Relaxed structures from a DFT study of Hf on Sc's site in Sc2O3 (Ia-3)

They can include metastable forms and reference structures, such as a clean host or a free molecule. Learned potentials proposed many of the starting structures, and made any amorphous part.

A periodic cell (HfO48Sc31, charge +1), relaxed in r2SCAN:
80
Lattice="0 0 -9.8336 0 9.8336 0 9.8336 0 0" pbc="T T T"
Sc 2.474 2.827 -9.82
O 3.528 1.292 -8.899
O 6.312 3.629 -8.899
O 1.39 6.217 -8.894
O 8.456 8.559 -8.937
O 8.933 1.376 -8.561
O 0.934 3.529 -8.543
O 5.851 6.311 -8.549
O 3.966 8.437 -8.547
O 1.272 8.933 -8.461
O 6.217 0.941 -8.444
O 3.627 3.983 -8.44
O 8.542 5.868 -8.443
Sc 4.918 2.464 -7.726
Sc 9.831 7.348 -7.716
Sc 2.825 0.012 -7.363
Sc 7.712 0.001 -7.351
Sc 2.11 4.92 -7.372
Sc 7.019 4.922 -7.372
Sc 0.013 2.474 -7.008
Sc 4.911 7.37 -7.025
O 1.293 0.935 -6.308
O 8.545 3.982 -6.315
O 3.625 5.857 -6.309
O 6.204 8.896 -6.315
O 3.982 1.393 -6.208
O 5.855 3.527 -6.21
O 0.935 6.313 -6.206
O 8.891 8.441 -6.221
O 8.437 1.29 -5.87
O 1.393 3.628 -5.853
O 6.306 6.207 -5.857
O 3.521 8.546 -5.856
Sc 4.916 -0.001 -4.918
Sc 9.833 0 -4.92
Sc 2.463 2.11 -4.918
Sc 7.368 2.812 -4.924
Sc 4.915 4.916 -4.919
Sc 9.832 4.917 -4.92
Sc 2.463 7.022 -4.914
Sc 7.369 7.723 -4.922
O 6.31 1.288 -3.983
O 3.524 3.625 -3.981
O 8.437 6.204 -3.985
O 1.393 8.544 -3.969
O 0.94 1.392 -3.617
O 8.898 3.519 -3.632
O 3.977 6.306 -3.628
O 5.851 8.438 -3.63
O 3.627 0.936 -3.523
O 6.207 3.976 -3.529
O 1.286 5.851 -3.525
O 8.54 8.898 -3.53
Sc 4.919 2.463 -2.815
Sc 9.819 7.359 -2.829
Sc 2.812 4.912 -2.466
Sc 7.722 4.912 -2.467
Sc 2.118 9.831 -2.487
Sc 7.007 9.82 -2.476
Sc 0 2.485 -2.122
Sc 4.913 7.37 -2.113
O 8.557 0.9 -1.378
O 1.289 3.965 -1.397
O 6.205 5.85 -1.398
O 3.614 8.892 -1.394
O 5.864 1.396 -1.292
O 3.979 3.521 -1.289
O 8.895 6.305 -1.295
O 0.898 8.457 -1.277
O 1.376 1.275 -0.9
O 8.44 3.615 -0.944
O 3.519 6.204 -0.939
O 6.304 8.541 -0.941
Sc 4.916 -0.001 -0.003
Hf 9.832 0.001 -0.003
Sc 7.346 2.12 -0.004
Sc -0.001 4.915 -0.003
Sc 4.915 4.917 -0.003
Sc 7.358 7.008 -0.017
Sc 2.485 7.712 -0.001

A periodic cell (HfO48Sc31, charge -1), relaxed in r2SCAN:
80
Lattice="0 0 -9.8336 0 9.8336 0 9.8336 0 0" pbc="T T T"
Sc 4.898 4.901 -9.83
Sc 7.377 7.053 -9.825
Sc 2.484 7.708 -9.83
Hf 0.158 0.16 -9.675
Sc 2.341 2.729 -9.671
O 3.675 1.316 -8.985
O 6.311 3.642 -8.892
O 1.396 6.221 -8.904
O 8.495 8.601 -8.896
O 3.964 8.466 -8.552
O 8.809 1.417 -8.547
O 0.85 3.674 -8.519
O 5.847 6.333 -8.541
O 6.22 0.928 -8.438
O 3.607 3.972 -8.415
O 8.53 5.894 -8.445
O 1.285 8.809 -8.417
Sc 4.937 2.465 -7.736
Sc 9.824 7.356 -7.704
Sc 2.728 0.164 -7.491
Sc 7.707 0.003 -7.351
Sc 2.096 4.936 -7.37
Sc 7.036 4.929 -7.363
Sc 0.162 2.343 -7.104
Sc 4.88 7.404 -7.02
O 8.548 4.009 -6.305
O 3.625 5.864 -6.299
O 6.2 8.896 -6.307
O 1.314 0.85 -6.158
O 3.972 1.419 -6.227
O 5.864 3.536 -6.208
O 0.941 6.31 -6.191
O 8.874 8.427 -6.187
O 8.465 1.281 -5.87
O 1.419 3.607 -5.861
O 6.3 6.217 -5.848
O 3.528 8.55 -5.826
Sc 7.404 2.812 -4.952
Sc 4.901 0.004 -4.937
Sc 2.463 2.097 -4.897
Sc 0.003 4.897 -4.932
Sc 4.917 4.917 -4.918
Sc 2.471 7.037 -4.907
Sc 7.37 7.716 -4.903
Sc 9.823 9.828 -4.881
O 6.331 1.292 -3.986
O 3.536 3.626 -3.97
O 8.453 6.208 -3.973
O 1.388 8.529 -3.94
O 0.928 1.397 -3.613
O 8.896 3.527 -3.633
O 3.985 6.299 -3.616
O 5.861 8.455 -3.626
O 3.643 0.943 -3.523
O 6.217 3.986 -3.535
O 1.293 5.848 -3.502
O 8.545 8.878 -3.493
Sc 4.93 2.471 -2.797
Sc 0.008 7.376 -2.781
Sc 7.053 0.01 -2.457
Sc 7.717 4.931 -2.463
Sc 2.128 9.825 -2.478
Sc 2.811 4.88 -2.43
Sc 0.001 2.484 -2.126
Sc 4.931 7.371 -2.118
O 1.28 3.964 -1.368
O 6.207 5.861 -1.38
O 3.644 8.874 -1.408
O 8.6 0.938 -1.34
O 5.893 1.388 -1.303
O 4.008 3.529 -1.285
O 8.879 6.341 -1.287
O 0.939 8.494 -1.233
O 1.417 1.286 -1.026
O 8.426 3.647 -0.959
O 6.341 8.546 -0.956
O 3.527 6.2 -0.938
Sc 7.358 2.129 -0.01
Sc 9.827 4.95 -0.009
Sc 4.95 9.823 -0.007

A periodic cell (HfO48Sc31, charge +1), relaxed in r2SCAN:
80
Lattice="0 0 -9.8336 0 9.8336 0 9.8336 0 0" pbc="T T T"
O 3.495 1.266 -8.867
O 6.311 3.635 -8.896
O 1.387 6.218 -8.894
O 8.449 8.543 -8.898
O 8.893 1.393 -8.548
O 0.933 3.53 -8.546
O 5.848 6.315 -8.548
O 3.964 8.454 -8.532
O 6.197 0.939 -8.444
O 3.626 3.972 -8.444
O 8.541 5.858 -8.441
O 1.307 8.922 -8.42
Sc 4.937 2.485 -7.733
Sc 9.819 7.361 -7.723
Hf 2.825 0.003 -7.381
Sc 2.106 4.918 -7.376
Sc 7.026 4.92 -7.377
Sc 7.727 9.831 -7.377
Sc 9.82 2.471 -7.031
Sc 4.938 7.35 -7.023
O 1.308 0.91 -6.334
O 8.541 3.977 -6.317
O 3.627 5.864 -6.307
O 6.196 8.892 -6.31
O 3.966 1.377 -6.223
O 5.849 3.52 -6.21
O 0.934 6.307 -6.206
O 8.894 8.439 -6.206
O 8.448 1.29 -5.857
O 1.388 3.616 -5.859
O 6.311 6.201 -5.855
O 3.492 8.568 -5.891
Sc 4.944 0.003 -4.89
Sc 2.452 2.12 -4.896
Sc 7.378 2.812 -4.918
Sc 4.917 4.917 -4.913
Sc 9.829 4.914 -4.918
Sc 2.441 7.01 -4.907
Sc 7.38 7.72 -4.917
Sc 9.815 9.826 -4.905
O 6.312 1.288 -3.984
O 3.521 3.626 -3.982
O 8.441 6.205 -3.981
O 1.395 8.545 -3.982
O 0.939 1.396 -3.636
O 8.896 3.522 -3.631
O 3.975 6.311 -3.632
O 5.853 8.441 -3.63
O 3.63 0.939 -3.53
O 6.205 3.975 -3.527
O 1.289 5.85 -3.527
O 8.545 8.896 -3.525
Sc 4.919 2.465 -2.81
Sc 9.832 7.369 -2.811
Sc 2.108 0.001 -2.46
Sc 7.03 0.001 -2.461
Sc 2.812 4.915 -2.46
Sc 7.725 4.915 -2.461
Sc 9.83 2.465 -2.11
Sc 4.918 7.368 -2.112
O 8.543 0.94 -1.395
O 1.29 3.981 -1.395
O 6.204 5.854 -1.395
O 3.631 8.895 -1.392
O 5.852 1.392 -1.291
O 3.975 3.519 -1.29
O 8.894 6.311 -1.292
O 0.938 8.439 -1.285
O 1.394 1.292 -0.937
O 8.44 3.628 -0.94
O 3.52 6.208 -0.94
O 6.311 8.548 -0.94
Sc 9.818 0.009 -0.017
Sc 7.377 2.114 -0.002
Sc 2.442 2.827 -0.011
Sc 4.916 4.916 -0.009
Sc 9.829 4.92 -0.005
Sc 7.377 7.023 -0.006
Sc 2.452 7.713 -0.029
Sc 4.941 9.832 -0.028

A periodic cell (HfO48Sc31, charge -1), relaxed in r2SCAN:
80
Lattice="0 0 -9.8336 0 9.8336 0 9.8336 0 0" pbc="T T T"
Sc 4.895 0.001 -9.813
Sc 7.361 2.119 -9.832
Sc 2.44 2.789 -9.831
Sc 4.902 4.913 -9.823
Sc 9.819 4.944 -9.808
Sc 7.404 7.02 -9.791
O 3.466 1.242 -8.852
O 6.283 3.615 -8.885
O 1.405 6.239 -8.888
O 8.47 8.552 -8.887
O 8.87 1.405 -8.565
O 0.924 3.527 -8.55
O 1.326 9.042 -8.603
O 5.844 6.304 -8.532
O 3.938 8.429 -8.475
O 6.182 0.934 -8.432
O 3.612 3.954 -8.44
O 8.528 5.823 -8.438
Sc 4.882 2.435 -7.715
Sc 0.173 7.507 -7.628
Sc 2.078 4.899 -7.375
Sc 7.03 4.905 -7.374
Sc 7.715 9.824 -7.376
Hf 2.713 9.645 -7.227
Sc 9.8 2.467 -7.034
Sc 4.95 7.34 -6.989
O 1.303 1.013 -6.36
O 8.514 3.947 -6.295
O 3.599 5.858 -6.326
O 6.214 8.897 -6.301
O 3.938 1.319 -6.204
O 5.821 3.489 -6.195
O 0.822 6.147 -6.225
O 8.811 8.41 -6.204
O 8.449 1.267 -5.877
O 1.381 3.604 -5.842
O 6.304 6.184 -5.843
O 3.67 8.541 -5.762
Sc 2.314 7.107 -5.089
Sc 0.102 9.71 -5.022
Sc 4.973 0.015 -4.878
Sc 2.45 2.124 -4.893
Sc 7.37 2.779 -4.921
Sc 4.884 4.932 -4.902
Sc 9.816 4.877 -4.892
Sc 7.378 7.711 -4.899
O 3.515 3.627 -3.968
O 8.417 6.18 -3.956
O 6.335 1.288 -3.936
O 1.416 8.539 -3.894
O 0.959 1.388 -3.652
O 8.858 3.491 -3.616
O 3.996 6.302 -3.62
O 5.872 8.444 -3.603
O 3.649 0.952 -3.504
O 6.189 3.973 -3.521
O 1.275 5.855 -3.548
O 8.555 8.868 -3.526
Sc 4.917 2.465 -2.783
Sc 9.83 7.362 -2.804
Sc 2.108 0.01 -2.459
Sc 2.795 4.947 -2.482
Sc 7.707 4.907 -2.445
Sc 7.043 9.81 -2.444
Sc 0.004 2.462 -2.126
Sc 4.914 7.361 -2.112
O 8.526 0.969 -1.418
O 1.284 3.988 -1.393
O 6.201 5.85 -1.369
O 3.629 8.896 -1.377
O 5.834 1.381 -1.266
O 3.966 3.528 -1.281
O 8.885 6.309 -1.281
O 0.921 8.433 -1.297
O 1.377 1.302 -0.967
O 8.435 3.631 -0.93
O 3.521 6.208 -0.936
O 6.306 8.542 -0.905
Sc 9.794 0.009 -0.049
Sc 2.445 7.733 -0.035

A periodic cell (HfO96Sc63, charge +1), relaxed in r2SCAN:
160
Lattice="-9.8336 -9.8336 0 -9.8336 0 -9.8336 0 -9.8336 -9.8336" pbc="T T T"
O -11.214 -11.122 -18.729
O -13.812 -13.358 -18.379
O -16.038 -15.704 -18.276
Sc -12.644 -14.746 -17.206
Sc -11.939 -9.832 -17.209
Sc -14.753 -12.291 -16.86
Sc -9.847 -7.361 -16.862
O -8.523 -8.923 -16.169
O -15.704 -18.292 -16.057
O -16.041 -13.815 -16.145
O -13.458 -10.773 -16.145
O -13.82 -16.154 -16.041
O -10.767 -11.228 -16.039
O -18.278 -16.055 -15.689
O -13.359 -13.465 -15.687
O -11.212 -8.542 -15.689
Sc -12.287 -16.858 -14.751
Sc -17.211 -12.644 -14.75
Sc -12.295 -11.945 -14.752
Sc -14.753 -14.748 -14.75
Sc -9.848 -9.842 -14.739
Sc -4.893 -9.829 -14.723
Sc -7.379 -7.713 -14.726
O -13.359 -18.383 -13.815
O -16.149 -16.042 -13.812
O -11.227 -13.462 -13.812
O -8.437 -11.123 -13.821
O -13.355 -8.543 -13.813
O -10.772 -16.145 -13.462
O -15.689 -13.359 -13.46
O -13.809 -11.229 -13.461
O -8.894 -8.439 -13.476
O -10.772 -6.309 -13.462
O -13.462 -15.691 -13.359
O -18.381 -13.815 -13.357
O -8.542 -13.813 -13.359
O -11.119 -10.77 -13.359
O -6.203 -8.895 -13.365
Sc -14.746 -17.206 -12.638
Sc -9.834 -12.295 -12.642
Sc -16.862 -14.75 -12.292
Sc -11.941 -14.75 -12.292
Sc -12.64 -9.829 -12.3
Sc -7.726 -9.837 -12.289
Sc -2.807 -9.837 -12.286
Sc -11.943 -4.916 -12.292
Sc -9.833 -17.205 -11.943
Sc -14.746 -12.295 -11.946
Sc -4.92 -12.292 -11.936
Sc -9.834 -7.372 -11.943
O -11.119 -18.73 -11.225
O -8.541 -15.689 -11.224
O -13.462 -13.81 -11.226
O -16.036 -10.772 -11.22
O -6.205 -10.77 -11.228
O -11.124 -8.891 -11.231
O -8.546 -5.853 -11.226
O -10.773 -13.354 -11.122
O -18.728 -11.229 -11.109
O -8.895 -11.226 -11.126
O -13.818 -8.443 -11.12
O -3.974 -8.439 -11.124
O -5.854 -6.307 -11.124
O -10.772 -3.523 -11.121
O -11.226 -16.037 -10.773
O -16.148 -13.458 -10.771
O -6.308 -13.463 -10.771
O -13.358 -11.117 -10.77
O -3.521 -11.123 -10.772
O -8.44 -8.544 -10.779
O -11.226 -6.205 -10.771
Sc -17.212 -11.953 -9.858
Sc -14.727 -9.837 -9.86
Sc -9.847 -19.657 -9.845
Sc -7.389 -16.844 -9.844
Sc -9.837 -14.746 -9.834
Sc -12.288 -12.641 -9.833
Sc -7.377 -11.941 -9.832
Sc -9.834 -9.833 -9.835
Sc -4.917 -9.831 -9.831
Sc -12.286 -7.725 -9.836
Sc -2.461 -7.721 -9.833
Sc -7.376 -7.024 -9.834
Sc -9.835 -4.917 -9.835
Sc -4.919 -4.919 -9.835
Sc -12.293 -2.81 -9.834
O -8.44 -13.465 -8.893
O -11.231 -11.119 -8.894
O -16.176 -8.572 -8.859
O -6.311 -8.542 -8.895
O -13.356 -6.207 -8.892
O -3.526 -6.201 -8.898
O -8.445 -3.612 -8.895
O -8.899 -16.145 -8.547
O -13.821 -13.347 -8.545
O -15.705 -11.208 -8.526
O -5.857 -11.225 -8.546
O -10.778 -8.44 -8.545
O -0.933 -8.437 -8.546
O -8.896 -6.306 -8.545
O -11.127 -13.811 -8.444
O -8.548 -10.773 -8.442
O -13.478 -8.895 -8.443
O -3.625 -8.893 -8.439
O -6.206 -5.85 -8.439
O -11.123 -3.976 -8.434
O -8.523 -0.912 -8.415
Sc -9.836 -12.291 -7.725
Sc -14.73 -7.352 -7.731
Sc -4.919 -7.375 -7.724
Sc -9.848 -2.472 -7.722
Sc -7.726 -14.751 -7.374
Hf -16.845 -9.832 -7.376
Sc -11.945 -9.832 -7.375
Sc -7.027 -9.832 -7.375
Sc -7.726 -4.916 -7.377
Sc -2.81 -4.92 -7.379
Sc -9.835 -7.374 -7.025
Sc -4.896 -2.481 -7.02
O -13.478 -10.771 -6.307
O -8.549 -8.894 -6.308
O -11.126 -5.853 -6.308
O -1.288 -5.855 -6.317
O -6.205 -3.962 -6.308
O -8.896 -13.362 -6.207
O -10.779 -11.224 -6.205
O -5.855 -8.44 -6.203
O -3.977 -6.308 -6.205
O -8.898 -3.522 -6.205
O -6.311 -11.124 -5.855
O -11.23 -8.546 -5.856
O -8.439 -6.202 -5.857
O -3.522 -3.626 -5.859
O -6.343 -1.26 -5.893
Sc -12.286 -11.941 -4.915
Sc -9.835 -9.833 -4.915
Sc -4.917 -9.835 -4.919
Sc -7.377 -7.725 -4.917
Sc -2.458 -7.022 -4.915
Sc -9.837 -4.92 -4.917
Sc -4.916 -4.918 -4.915
Sc -0.001 -4.916 -4.916
Sc -7.39 -2.823 -4.907
O -8.442 -11.123 -3.972
O -6.308 -6.202 -3.978
O -1.393 -3.627 -3.979
O -8.895 -8.442 -3.624
O -5.859 -3.516 -3.632
O -3.986 -1.391 -3.631
O -11.124 -10.775 -3.519
O -6.206 -8.896 -3.523
O -3.629 -5.856 -3.525
Sc -9.835 -12.295 -2.808
Sc -4.919 -7.374 -2.813
Sc -7.725 -9.832 -2.462
Sc -7.02 -4.916 -2.458
O -3.63 -3.978 -1.392
O -5.858 -6.316 -1.285
O -8.435 -8.545 -0.93
Sc -4.916 -4.915 -0.002

A periodic cell (HfO96Sc63, charge -1), relaxed in r2SCAN:
160
Lattice="-9.8336 -9.8336 0 -9.8336 0 -9.8336 0 -9.8336 -9.8336" pbc="T T T"
O -11.196 -11.106 -18.734
O -13.812 -13.361 -18.382
O -16.039 -15.701 -18.278
Sc -12.624 -14.75 -17.224
Sc -11.947 -9.836 -17.217
Sc -14.745 -12.296 -16.863
Sc -9.852 -7.36 -16.876
O -16.039 -13.815 -16.152
O -13.484 -10.77 -16.152
O -8.514 -8.806 -16.201
O -10.857 -11.25 -16.05
O -15.711 -18.336 -16.046
O -13.833 -16.167 -16.04
O -18.271 -16.018 -15.689
O -13.358 -13.472 -15.695
O -11.205 -8.552 -15.718
Sc -9.725 -9.95 -14.86
Sc -12.289 -16.859 -14.76
Sc -14.743 -14.749 -14.762
Sc -17.203 -12.647 -14.761
Sc -14.744 -9.84 -14.756
Sc -12.289 -11.951 -14.749
Sc -7.371 -7.699 -14.734
O -13.323 -18.367 -13.79
O -16.139 -16.031 -13.811
O -11.236 -13.48 -13.802
O -13.348 -8.552 -13.816
O -8.408 -11.127 -13.725
O -10.793 -16.169 -13.456
O -15.683 -13.353 -13.468
O -13.813 -11.226 -13.461
O -8.863 -8.441 -13.487
O -10.767 -6.315 -13.472
O -13.463 -15.682 -13.363
O -18.372 -13.816 -13.366
O -8.556 -13.812 -13.381
O -11.105 -10.793 -13.37
O -6.176 -8.878 -13.352
Sc -14.737 -17.201 -12.636
Sc -9.824 -12.295 -12.636
Sc -11.94 -14.75 -12.295
Sc -16.855 -14.747 -12.295
Sc -12.618 -9.844 -12.309
Sc -7.711 -9.827 -12.29
Sc -2.799 -9.842 -12.282
Sc -11.939 -4.922 -12.291
Sc -9.823 -17.196 -11.952
Sc -4.915 -12.305 -11.956
Sc -9.821 -7.381 -11.962
Sc -14.739 -12.29 -11.944
O -11.13 -18.698 -11.26
O -8.54 -15.677 -11.237
O -13.459 -13.814 -11.226
O -18.729 -11.231 -11.165
O -16.031 -10.769 -11.226
O -6.193 -10.771 -11.227
O -11.115 -8.895 -11.236
O -8.539 -5.851 -11.233
O -10.771 -13.353 -11.118
O -8.894 -11.228 -11.099
O -13.812 -8.448 -11.123
O -3.979 -8.441 -11.12
O -5.847 -6.303 -11.125
O -10.764 -3.521 -11.131
O -11.222 -16.03 -10.769
O -16.135 -13.456 -10.784
O -6.307 -13.462 -10.776
O -13.356 -11.122 -10.768
O -3.509 -11.122 -10.763
O -8.44 -8.539 -10.774
O -11.22 -6.206 -10.778
Sc -17.215 -11.934 -9.875
Sc -7.373 -16.873 -9.841
Sc -9.823 -14.749 -9.843
Sc -12.284 -12.642 -9.838
Sc -7.367 -11.94 -9.84
Sc -14.761 -9.821 -9.826
Sc -9.825 -9.832 -9.84
Sc -4.909 -9.841 -9.837
Sc -12.288 -7.725 -9.842
Sc -2.459 -7.716 -9.84
Sc -7.378 -7.018 -9.841
Sc -9.84 -4.888 -9.813
Sc -4.921 -4.912 -9.832
Sc -12.257 -2.808 -9.807
O -8.433 -13.46 -8.899
O -11.22 -11.123 -8.901
O -16.174 -8.576 -8.874
O -6.312 -8.545 -8.903
O -13.364 -6.219 -8.899
O -3.524 -6.2 -8.903
O -8.418 -3.596 -8.899
O -8.895 -16.138 -8.556
O -10.771 -8.439 -8.553
O -0.946 -8.425 -8.571
O -8.896 -6.31 -8.553
O -8.498 -0.799 -8.607
O -13.805 -13.354 -8.548
O -15.715 -11.234 -8.493
O -5.851 -11.229 -8.547
O -11.119 -13.813 -8.441
O -8.539 -10.771 -8.441
O -13.466 -8.903 -8.442
O -3.632 -8.889 -8.444
O -6.204 -5.859 -8.449
O -11.123 -3.992 -8.445
Sc -9.824 -12.293 -7.735
Sc -14.769 -7.396 -7.729
Sc -4.917 -7.375 -7.73
Sc -9.669 -2.331 -7.641
Sc -7.723 -14.753 -7.384
Sc -11.927 -9.836 -7.384
Sc -7.017 -9.838 -7.383
Sc -7.742 -4.927 -7.38
Sc -2.808 -4.925 -7.376
Hf -7.104 -0.174 -7.242
Sc -9.831 -7.382 -7.028
Sc -4.875 -2.486 -7.003
O -13.417 -10.772 -6.31
O -8.541 -8.911 -6.321
O -11.134 -5.888 -6.313
O -1.29 -5.847 -6.314
O -6.218 -3.968 -6.336
O -8.894 -13.356 -6.213
O -10.753 -11.232 -6.211
O -5.848 -8.445 -6.212
O -3.975 -6.313 -6.212
O -8.993 -3.676 -6.234
O -6.312 -11.126 -5.859
O -11.223 -8.556 -5.86
O -8.436 -6.248 -5.858
O -3.512 -3.635 -5.855
O -6.158 -1.288 -5.781
Sc -7.5 -2.73 -5.077
Sc -9.831 -14.752 -4.922
Sc -12.272 -11.941 -4.918
Sc -14.685 -9.814 -4.891
Sc -9.825 -9.836 -4.925
Sc -7.368 -7.737 -4.927
Sc -2.447 -7.044 -4.928
Sc -9.835 -4.95 -4.904
Sc -4.942 -4.899 -4.909
O -8.432 -11.125 -3.995
O -6.309 -6.211 -3.986
O -1.39 -3.633 -3.985
O -8.891 -8.441 -3.644
O -5.837 -3.522 -3.635
O -3.945 -1.392 -3.622
O -11.108 -10.773 -3.526
O -6.197 -8.9 -3.527
O -3.624 -5.861 -3.53
Sc -9.829 -12.3 -2.826
Sc -4.911 -7.372 -2.814
Sc -7.723 -9.83 -2.475
Sc -7.024 -4.887 -2.495
O -3.618 -3.984 -1.391
O -5.853 -6.312 -1.296
O -8.439 -8.534 -0.978
Sc -9.863 -9.824 -0.054
Sc -4.913 -4.92 -0.008

A periodic cell (HfO48Sc31, charge +1), relaxed in HSE06:
80
Lattice="0 0 -9.8336 0 9.8336 0 9.8336 0 0" pbc="T T T"
O 3.504 1.27 -8.866
O 6.306 3.63 -8.894
O 1.382 6.22 -8.892
O 8.452 8.542 -8.895
O 6.199 0.943 -8.451
O 8.89 1.389 -8.546
O 0.938 3.534 -8.545
O 5.852 6.31 -8.544
O 3.965 8.453 -8.535
O 3.626 3.967 -8.45
O 8.538 5.858 -8.446
O 1.303 8.914 -8.431
Sc 4.939 2.486 -7.733
Sc 9.816 7.359 -7.725
Hf 2.82 0.001 -7.378
Sc 7.726 -0.001 -7.377
Sc 2.106 4.917 -7.378
Sc 7.026 4.918 -7.377
Sc 9.816 2.474 -7.03
Sc 4.94 7.348 -7.022
O 1.303 0.92 -6.323
O 8.538 3.975 -6.309
O 3.626 5.866 -6.305
O 6.198 8.891 -6.305
O 3.964 1.379 -6.22
O 5.852 3.523 -6.212
O 0.938 6.301 -6.21
O 8.89 8.445 -6.209
O 8.452 1.292 -5.86
O 1.382 3.615 -5.863
O 6.306 6.204 -5.86
O 3.504 8.563 -5.89
Sc 4.945 0.004 -4.89
Sc 2.45 2.124 -4.891
Sc 7.378 2.813 -4.916
Sc 4.917 4.917 -4.915
Sc 9.828 4.915 -4.917
Sc 2.442 7.007 -4.908
Sc 7.379 7.721 -4.918
Sc 9.814 9.827 -4.902
O 6.306 1.289 -3.979
O 3.527 3.625 -3.977
O 8.446 6.208 -3.977
O 1.39 8.542 -3.981
O 0.942 1.39 -3.633
O 8.892 3.528 -3.628
O 3.973 6.307 -3.63
O 5.856 8.448 -3.628
O 3.628 0.942 -3.534
O 6.206 3.974 -3.532
O 1.292 5.855 -3.533
O 8.543 8.892 -3.529
Sc 4.919 2.465 -2.81
Sc 9.832 7.369 -2.811
Sc 2.108 0.001 -2.461
Sc 7.029 0 -2.461
Sc 2.811 4.917 -2.46
Sc 7.725 4.917 -2.461
Sc 9.831 2.465 -2.11
Sc 4.918 7.369 -2.112
O 8.542 0.941 -1.391
O 1.292 3.979 -1.389
O 6.206 5.86 -1.389
O 3.629 8.892 -1.387
O 5.856 1.386 -1.294
O 3.973 3.526 -1.292
O 8.891 6.306 -1.293
O 0.941 8.444 -1.288
O 1.39 1.293 -0.941
O 8.446 3.626 -0.943
O 3.526 6.209 -0.944
O 6.306 8.545 -0.943
Sc 9.815 0.008 -0.018
Sc 7.378 2.112 -0.003
Sc 2.442 2.827 -0.013
Sc 4.917 4.917 -0.008
Sc 9.829 4.92 -0.005
Sc 7.378 7.022 -0.006
Sc 2.451 7.71 -0.032
Sc 4.944 9.831 -0.03

A periodic cell (HfO48Sc31, charge -1), relaxed in HSE06:
80
Lattice="0 0 -9.8336 0 9.8336 0 9.8336 0 0" pbc="T T T"
Sc 4.899 0.003 -9.82
Sc 7.361 2.114 -9.831
Sc 4.902 4.913 -9.824
Sc 9.814 4.943 -9.808
Sc 7.403 7.016 -9.791
O 3.487 1.261 -8.876
O 6.278 3.611 -8.888
O 1.397 6.24 -8.885
O 8.469 8.55 -8.883
O 8.869 1.401 -8.56
O 1.319 9.028 -8.613
O 0.926 3.536 -8.545
O 8.513 5.812 -8.452
O 5.846 6.298 -8.527
O 3.948 8.421 -8.484
O 6.184 0.933 -8.437
O 3.608 3.955 -8.444
Sc 4.881 2.435 -7.721
Sc 0.177 7.507 -7.622
Sc 2.077 4.904 -7.373
Sc 7.023 4.902 -7.378
Sc 7.716 9.824 -7.374
Hf 2.713 9.639 -7.226
Sc 9.799 2.468 -7.029
Sc 4.95 7.335 -6.986
O 1.296 1.02 -6.345
O 8.511 3.948 -6.292
O 3.595 5.859 -6.318
O 6.218 8.892 -6.297
O 3.945 1.326 -6.196
O 5.822 3.495 -6.199
O 0.827 6.149 -6.224
O 8.813 8.418 -6.203
O 8.448 1.271 -5.878
O 1.378 3.604 -5.845
O 6.299 6.186 -5.845
O 3.682 8.529 -5.752
Sc 2.315 7.111 -5.089
Sc 0.096 9.715 -5.016
Sc 4.973 0.011 -4.878
Sc 2.449 2.125 -4.891
Sc 7.37 2.788 -4.919
Sc 4.885 4.931 -4.898
Sc 9.821 4.881 -4.895
Sc 7.38 7.715 -4.899
O 3.517 3.625 -3.968
O 8.424 6.183 -3.957
O 6.33 1.292 -3.941
O 1.407 8.539 -3.895
O 0.961 1.386 -3.647
O 8.862 3.499 -3.614
O 4.007 6.289 -3.605
O 5.877 8.448 -3.599
O 3.644 0.95 -3.509
O 6.193 3.971 -3.521
O 1.274 5.858 -3.549
O 8.554 8.865 -3.529
Sc 4.915 2.464 -2.789
Sc 9.83 7.362 -2.803
Sc 2.104 0.009 -2.459
Sc 2.798 4.947 -2.483
Sc 7.71 4.91 -2.445
Sc 7.039 9.813 -2.447
Sc 0.001 2.463 -2.121
Sc 4.916 7.359 -2.106
O 8.524 0.964 -1.412
O 1.283 3.989 -1.391
O 6.205 5.849 -1.365
O 3.624 8.89 -1.372
O 5.839 1.379 -1.273
O 3.968 3.532 -1.286
O 8.884 6.306 -1.282
O 0.923 8.436 -1.302
O 1.369 1.306 -0.967
O 8.436 3.627 -0.933
O 3.523 6.209 -0.938
O 6.305 8.541 -0.911
Sc 9.793 0.004 -0.047
Sc 2.44 2.8 -0.001
Sc 2.441 7.73 -0.036
